Trigonal WTiN from first principles

WTiN was built from WMoN (R3m; itself made from Mo2N by substitution) by replacing Mo by Ti.

We optimised the atoms and lattice with plane-wave PBEsol in our DFT code, keeping the symmetry. For comparison we relaxed it with the machine-learned potential SevenNet-l3i5.

Computing times, on virtual CPUs of a shared Intel Xeon (Granite Rapids) server
Method | k-points | One run
PBEsol (our DFT code) | 14×14×14 | 55 s on 1 CPU
r2SCAN (our DFT code) | 14×14×14 | 78 s on 1 CPU
SevenNet-l3i5 | n/a | under 1 s on 1 CPU
One run is the wall time to compute the 3-atom cell from scratch, at fixed geometry with those k-points, plus any analysis of its bands, orbitals and charges, which differs between methods.

A machine-learned potential finds that this structure, once disturbed, distorts and gains at least 83 meV per atom. The plasma energy is the unscreened one, from the bands' slopes on the Fermi surface, which was sampled on a fine grid of its own, and not on the k-mesh. It is not the plasmon's energy, which is shifted by transitions between bands. Among metals that have been measured, Drude fits to optical data mostly come within 10% of such values for simple and noble metals. They are up to about 40% lower for transition metals and their compounds, and lower still for strongly correlated ones. The mean over directions is a root mean square. Spin-orbit coupling can matter with W: in tests on metals with 5d elements, it lowered the plasma energy by 5% typically and 17% at most. The product ρλ of resistivity and mean free path follows from the Fermi surface alone, which was sampled on a fine grid of its own, and not on the k-mesh. It assumes one mean free path λ for all electrons, and gives neither ρ nor λ by itself. The smaller it is, the less resistivity a thin film's or wire's surfaces add. As a guide to real films it is rough: among metals that have been measured, fits to resistivity against thickness match it for some, and are larger for most, at times tenfold. The mean over directions is a harmonic one. Spin-orbit coupling can matter with W: in tests on W and Pt, it raised ρλ by 10 to 25%.

The crystal is trigonal (R3m). Its primitive cell in POSCAR format:
WTiN
1.0
1.4658 2.5388 0
-1.4658 2.5388 0
0 -1.6926 4.7973
N Ti W
1 1 1
Direct
0.0021 0.0021 0.0062
0.7503 0.7503 0.2509
0.2476 0.2476 0.7429

Formation energy (eV/atom): PBEsol gives −0.827, SevenNet-l3i5 gives −0.721
Volume per atom (Å³): PBEsol gives 11.90, SevenNet-l3i5 gives 11.95
Drude plasma energy (mean over directions), in eV: PBEsol gives 4.74
Resistivity times mean free path, ρλ (mean over directions), in 10⁻¹⁶ Ω m²: PBEsol gives 10.2

It has no band gap in PBEsol, and the states at the Fermi level are mainly Ti d and W d. Local-orbital LDA in the program SIESTA disagrees on the formation energy, giving −1.158 eV/atom.

At 0 K, PBEsol finds no imaginary vibration at the zone centre.